Trigonal CoAgAl5 from first principles

CoAgAl5 was modelled from CoCuAl5 (R3m; itself made from Al by substitution) by replacing Cu by Ag.

Structure relaxed by r2SCAN in the program VASP. Relaxed separately: PBEsol (VASP) and the machine-learned potential PET-OMat-S.

Computing times, on virtual CPUs of a shared Intel Xeon server
Method | k-points | One run
r2SCAN (VASP) | 15×15×15 | not given
PBEsol (VASP) | 15×15×15 | not given
MVS (VASP) | 15×15×15 | not given
PET-OMat-S | n/a | under 1 s on 1 CPU
PBEsol+DMFT (w2dynamics) | 14×14×14 | 10 min on 8 CPUs
One run is the wall time to compute the 7-atom cell from scratch, at fixed geometry with those k-points, plus any analysis of its bands, orbitals and charges, which differs between methods. DMFT's k-points and times are for primitive cells, which can have fewer atoms, and one run covers its bands and all the iterations of its loop.

r2SCAN tends to overstate a metal's moments. The spins were started parallel, and another order may lie lower.

The crystal is trigonal (R3m). Its primitive cell in fractional coordinates:
a, b, c = 2.843, 2.843, 15.088 Å; α, β, γ = 90°, 95.41°, 120°
Al 0.5858 0.2929 0.8788
Al 0.1505 0.5752 0.7257
Al 0.2831 0.1416 0.4247
Al 0.8496 0.4248 0.2744
Al 0.414 0.707 0.121
Co 0.0001 0.0001 0.0002
Ag 0.7168 0.8584 0.5752

Property | Method and value
Formation energy (eV/atom) | r2SCAN gives −0.078, PBEsol gives −0.117, PET-OMat-S gives −0.110
Spin moment per atom (μB) | r2SCAN gives 0.13, PBEsol gives 0.07
Volume per atom (Å³) | r2SCAN gives 14.99, PBEsol gives 14.99, PET-OMat-S gives 15.40
Bulk modulus (GPa) | PET-OMat-S gives 96

It has no band gap in r2SCAN. In Quantum ESPRESSO, PBEsol gives a spin moment per atom of 0.00 μB (while in VASP it gives 0.07 μB). OFR2 in the program VASP has no result, as it failed a test of convergence. Dynamical mean-field theory (PBEsol+DMFT in w2dynamics; U = 7.3 eV and J = 0.88 eV on Co d) describes the paramagnet at 600 K. Such results depend on U and J. The paramagnet is a Fermi liquid. It has a mass enhancement of 1.4 and no large unscreened d moment.

At 0 K, PET-OMat-S finds no imaginary vibration in a supercell of 28 atoms.